Relaxed structures: UPdSn

One point defect at a time was put into UPdSn: Pd vacancy; Sn vacancy; U vacancy. The perfect cell has 36 atoms. In each cell the atoms and the lattice relaxed.

A neutral Pd vacancy in UPdSn (P63/mmc), 36-atom cell, spin-polarized, relaxed in PBEsol:
{"group": "P-62m", "cell": {"a": 8.495, "c": 11.345}, "sites": [["Pd", "1b", 0, 0, 0.5], ["Pd", "2c", "1/3", "2/3", 0], ["Pd", "2d", "1/3", "2/3", 0.5], ["Pd", "6i", 0, 0.3325, 0.2486], ["Sn", "2e", 0, 0, 0.2545], ["Sn", "3f", 0, 0.3293, 0], ["Sn", "3g", 0, 0.3318, 0.5], ["Sn", "4h", "1/3", "2/3", 0.2488], ["U", "6i", 0, 0.6644, 0.3776], ["U", "6i", 0, 0.6673, 0.1213]]}

A neutral Pd vacancy in UPdSn (P63/mmc), 36-atom cell, spin-polarized, relaxed in r2SCAN:
{"group": "P-62m", "cell": {"a": 8.593, "c": 11.756}, "sites": [["Pd", "1b", 0, 0, 0.5], ["Pd", "2c", "1/3", "2/3", 0], ["Pd", "2d", "1/3", "2/3", 0.5], ["Pd", "6i", 0, 0.3336, 0.2485], ["Sn", "2e", 0, 0, 0.2609], ["Sn", "3f", 0, 0.3367, 0], ["Sn", "3g", 0, 0.3317, 0.5], ["Sn", "4h", "1/3", "2/3", 0.2463], ["U", "6i", 0, 0.6634, 0.374], ["U", "6i", 0, 0.6729, 0.1236]]}

A neutral Sn vacancy in UPdSn (P63/mmc), 36-atom cell, spin-polarized, relaxed in PBEsol:
{"group": "P-62m", "cell": {"a": 8.433, "c": 11.433}, "sites": [["Pd", "2e", 0, 0, 0.2565], ["Pd", "3f", 0, 0.3287, 0], ["Pd", "3g", 0, 0.3339, 0.5], ["Pd", "4h", "1/3", "2/3", 0.249], ["Sn", "1b", 0, 0, 0.5], ["Sn", "2c", "1/3", "2/3", 0], ["Sn", "2d", "1/3", "2/3", 0.5], ["Sn", "6i", 0, 0.3384, 0.2463], ["U", "6i", 0, 0.6682, 0.3796], ["U", "6i", 0, 0.6816, 0.1159]]}

A neutral Sn vacancy in UPdSn (P63/mmc), 36-atom cell, spin-polarized, relaxed in r2SCAN:
{"group": "P-62m", "cell": {"a": 8.533, "c": 11.819}, "sites": [["Pd", "2e", 0, 0, 0.2587], ["Pd", "3f", 0, 0.3386, 0], ["Pd", "3g", 0, 0.3339, 0.5], ["Pd", "4h", "1/3", "2/3", 0.2485], ["Sn", "1b", 0, 0, 0.5], ["Sn", "2c", "1/3", "2/3", 0], ["Sn", "2d", "1/3", "2/3", 0.5], ["Sn", "6i", 0, 0.3398, 0.2426], ["U", "6i", 0, 0.668, 0.3732], ["U", "6i", 0, 0.6851, 0.1173]]}

A neutral U vacancy in UPdSn (P63/mmc), 36-atom cell, spin-polarized, relaxed in PBEsol:
{"group": "P-31m", "cell": {"a": 8.454, "c": 11.381}, "sites": [["Pd", "6k", 0, 0.3332, 0.1289], ["Pd", "6k", 0, 0.3342, 0.6258], ["Sn", "6k", 0, 0.3228, 0.8826], ["Sn", "6k", 0, 0.3358, 0.375], ["U", "1b", 0, 0, 0.5], ["U", "2c", "1/3", "2/3", 0], ["U", "2d", "1/3", "2/3", 0.5], ["U", "2e", 0, 0, 0.2645], ["U", "4h", "1/3", "2/3", 0.246]]}

A neutral U vacancy in UPdSn (P63/mmc), 36-atom cell, spin-polarized, relaxed in r2SCAN:
{"group": "P-31m", "cell": {"a": 8.506, "c": 11.939}, "sites": [["Pd", "6k", 0, 0.333, 0.6218], ["Pd", "6k", 0, 0.3421, 0.1281], ["Sn", "6k", 0, 0.3156, 0.8896], ["Sn", "6k", 0, 0.3366, 0.3707], ["U", "1b", 0, 0, 0.5], ["U", "2c", "1/3", "2/3", 0], ["U", "2d", "1/3", "2/3", 0.5], ["U", "2e", 0, 0, 0.2575], ["U", "4h", "1/3", "2/3", 0.2415]]}
